Relaxed structures: Hg5S2Se2Te

Films of Hg5S2Se2Te with (100) faces were cut to different thicknesses. Each has the bulk's composition, and bare surfaces. Indices refer to the conventional cell of the ordered crystal (I-4m2). The in-plane lattice was held at the bulk's, and all atoms relaxed.

The (100) surface of Hg5S2Se2Te (I-4m2), 4.3 Å film, relaxed in r2SCAN (VASP):
20
Lattice="4.3863 0 0 0 30.4793 0 0 0 15.1718" pbc="T T F"
Te 0 22.665 5.913
Se 0 4.43 6.195
Se 0 10.366 6.215
S 0 16.582 6.541
S 0 28.673 6.585
Hg 2.193 3.284 7.09
Hg 2.193 21.46 7.109
Hg 2.193 9.347 7.286
Hg 2.193 15.529 7.251
Hg 2.193 27.679 7.39
Hg 0 12.439 7.782
Hg 0 0.29 7.921
Hg 0 24.586 7.886
Hg 0 6.221 8.063
Hg 0 18.524 8.082
S 2.193 1.342 8.631
S 2.193 13.434 8.587
Se 2.193 19.67 8.977
Se 2.193 25.606 8.957
Te 2.193 7.425 9.259

The (100) surface of Hg5S2Se2Te (I-4m2), 4.3 Å film, relaxed in PBEsol (Quantum ESPRESSO):
20
Lattice="4.3411 0 0 0 30.3184 0 0 0 15.1718" pbc="T T F"
Te 0 22.543 5.92
Se 0 4.402 6.197
Se 0 10.318 6.231
S 0 16.499 6.547
S 0 28.531 6.594
Hg 2.171 3.261 7.089
Hg 2.171 21.331 7.118
Hg 2.171 15.451 7.246
Hg 2.171 9.3 7.289
Hg 2.171 27.538 7.384
Hg 0 12.379 7.788
Hg 0 0.291 7.926
Hg 0 24.459 7.883
Hg 0 6.171 8.054
Hg 0 18.42 8.083
S 2.171 1.339 8.625
S 2.171 13.372 8.577
Se 2.171 25.477 8.941
Se 2.171 19.561 8.975
Te 2.171 7.384 9.252

The (100) surface of Hg5S2Se2Te (I-4m2), 6.5 Å film, relaxed in r2SCAN (VASP):
30
Lattice="4.3863 0 0 0 30.4793 0 0 0 17.3437" pbc="T T F"
Te 0 22.915 6.144
Se 0 4.318 6.331
Se 0 10.933 6.277
S 0 16.6 6.426
S 0 28.983 6.403
Hg 2.193 9.639 6.888
Hg 2.193 21.454 6.935
Hg 2.193 27.862 6.925
Hg 2.193 3.064 6.974
Hg 2.193 15.493 6.955
S 2.193 1.177 8.672
Hg 0 5.631 8.672
Te 2.193 7.484 8.672
Hg 0 12.101 8.672
S 2.193 13.603 8.672
Hg 0 17.843 8.672
Se 2.193 19.479 8.672
Hg 0 24.179 8.672
Se 2.193 25.859 8.672
Hg 0 30.17 8.672
Hg 2.193 3.064 10.37
Hg 2.193 15.493 10.389
Hg 2.193 21.454 10.409
Hg 2.193 27.862 10.419
Hg 2.193 9.639 10.455
S 0 16.6 10.918
S 0 28.983 10.94
Se 0 4.318 11.013
Se 0 10.933 11.067
Te 0 22.915 11.199

The (100) surface of Hg5S2Se2Te (I-4m2), 6.5 Å film, relaxed in PBEsol (Quantum ESPRESSO):
30
Lattice="4.3411 0 0 0 30.3184 0 0 0 17.3437" pbc="T T F"
Te 0 22.799 6.166
Se 0 4.3 6.348
Se 0 10.868 6.298
S 0 16.503 6.448
S 0 28.836 6.426
Hg 2.171 9.584 6.911
Hg 2.171 3.054 7.002
Hg 2.171 15.408 6.988
Hg 2.171 21.331 6.966
Hg 2.171 27.727 6.957
S 2.171 1.172 8.672
Hg 0 5.596 8.672
Te 2.171 7.432 8.672
Hg 0 12.039 8.672
S 2.171 13.515 8.672
Hg 0 17.751 8.672
Se 2.171 19.363 8.672
Hg 0 24.076 8.672
Se 2.171 25.722 8.672
Hg 0 30.03 8.672
Hg 2.171 3.054 10.341
Hg 2.171 9.584 10.433
Hg 2.171 15.408 10.355
Hg 2.171 21.331 10.378
Hg 2.171 27.727 10.387
S 0 16.503 10.896
S 0 28.836 10.918
Se 0 4.3 10.996
Se 0 10.868 11.046
Te 0 22.799 11.178

The (100) surface of Hg5S2Se2Te (I-4m2), 8.7 Å film, relaxed in r2SCAN (VASP):
40
Lattice="4.3863 0 0 0 30.4793 0 0 0 19.5155" pbc="T T F"
Te 0 22.723 6.07
Se 0 4.07 6.163
Se 0 10.832 6.152
S 0 16.523 6.427
S 0 28.926 6.453
Hg 2.193 9.624 6.992
Hg 2.193 3.024 7.177
Hg 2.193 15.522 7.173
Hg 2.193 21.443 7.208
Hg 2.193 27.897 7.167
Hg 0 6.003 7.881
Hg 0 24.56 8.112
Hg 0 12.371 8.259
Hg 0 18.223 8.267
Hg 0 0.004 8.432
Te 2.193 7.495 8.739
S 2.193 13.61 8.818
S 2.193 1.257 8.931
Se 2.193 25.893 8.866
Se 2.193 19.554 8.972
Se 0 4.314 10.544
Se 0 10.653 10.65
S 0 16.497 10.584
S 0 28.85 10.698
Te 0 22.735 10.776
Hg 2.193 15.244 11.083
Hg 2.193 2.984 11.248
Hg 2.193 27.61 11.257
Hg 2.193 9.32 11.404
Hg 2.193 21.243 11.635
Hg 0 0.282 12.343
Hg 0 6.204 12.308
Hg 0 12.658 12.348
Hg 0 18.263 12.339
Hg 0 24.863 12.524
S 2.193 1.283 13.089
S 2.193 13.686 13.063
Te 2.193 7.483 13.446
Se 2.193 19.309 13.353
Se 2.193 26.072 13.363

The (100) surface of Hg5S2Se2Te (I-4m2), 8.7 Å film, relaxed in PBEsol (Quantum ESPRESSO):
40
Lattice="4.3411 0 0 0 30.3184 0 0 0 19.5155" pbc="T T F"
Te 0 22.638 6.103
Se 0 4.074 6.228
Se 0 10.785 6.187
S 0 16.461 6.464
S 0 28.807 6.495
Hg 2.171 9.581 6.997
Hg 2.171 3.005 7.205
Hg 2.171 15.451 7.179
Hg 2.171 21.337 7.215
Hg 2.171 27.774 7.176
Hg 0 5.913 8.029
Hg 0 24.377 8.23
Hg 0 12.246 8.341
Hg 0 18.093 8.351
Hg 0 30.278 8.527
Te 2.171 7.484 8.774
S 2.171 13.539 8.796
S 2.171 1.251 8.946
Se 2.171 25.779 8.861
Se 2.171 19.469 8.978
Se 0 4.31 10.538
S 0 16.41 10.57
Se 0 10.62 10.655
Te 0 22.644 10.742
S 0 28.698 10.719
Hg 2.171 15.119 10.989
Hg 2.171 2.934 11.165
Hg 2.171 27.406 11.174
Hg 2.171 9.218 11.286
Hg 2.171 21.073 11.486
Hg 0 0.292 12.336
Hg 0 6.178 12.3
Hg 0 12.615 12.34
Hg 0 18.164 12.311
Hg 0 24.74 12.518
S 2.171 13.648 13.02
S 2.171 1.301 13.051
Se 2.171 19.233 13.288
Se 2.171 25.944 13.328
Te 2.171 7.478 13.413
